Relaxed structures: CrSe2

A second layer was laid on a sheet of CrSe2, in different stackings. The atoms and the in-plane lattice relaxed, and the threefold axis kept the layers from sliding.

A sheet of CrSe2, spin-polarized, unstable to distortion according to a learned potential, relaxed in rVV10:
3
Lattice="3.4832 0 0 -1.7416 3.0166 0 0 0 16.068" pbc="T T F"
Se 0 2.011 6.53
Cr 0 0 8.034
Se 1.742 1.006 9.538

A sheet of CrSe2, two layers, parallel, Se over Cr, spin-polarized, relaxed in rVV10:
6
Lattice="3.4907 0 0 -1.7454 3.0231 0 0 0 21.956" pbc="T T F"
Se 0 2.015 6.427
Cr 0 0 7.926
Se 1.745 1.008 9.426
Se 0 0 12.53
Cr 1.745 1.008 14.03
Se 0 2.015 15.529

A sheet of CrSe2, two layers, parallel, Se over a deeper Se, spin-polarized, relaxed in rVV10:
6
Lattice="3.5069 0 0 -1.7534 3.0371 0 0 0 21.956" pbc="T T F"
Se 0 2.025 6.561
Cr 0 0 8.055
Se 1.753 1.012 9.536
Se 0 2.025 12.42
Cr 0 0 13.901
Se 1.753 1.012 15.395

A sheet of CrSe2, two layers, turned 180°, Se over Cr, spin-polarized, relaxed in rVV10:
6
Lattice="3.497 0 0 -1.7485 3.0285 0 0 0 21.956" pbc="T T F"
Se 0 2.019 6.483
Cr 0 0 7.98
Se 1.749 1.01 9.474
Se 0 0 12.484
Cr 0 2.019 13.974
Se 1.749 1.01 15.473

A sheet of CrSe2, two layers, turned 180°, Se over Se, spin-polarized, relaxed in rVV10:
6
Lattice="3.4909 0 0 -1.7454 3.0232 0 0 0 22.656" pbc="T T F"
Se 0 2.015 6.573
Cr 0 0 8.078
Se 1.745 1.008 9.57
Se 1.745 1.008 13.086
Cr 0 0 14.578
Se 0 2.015 16.083
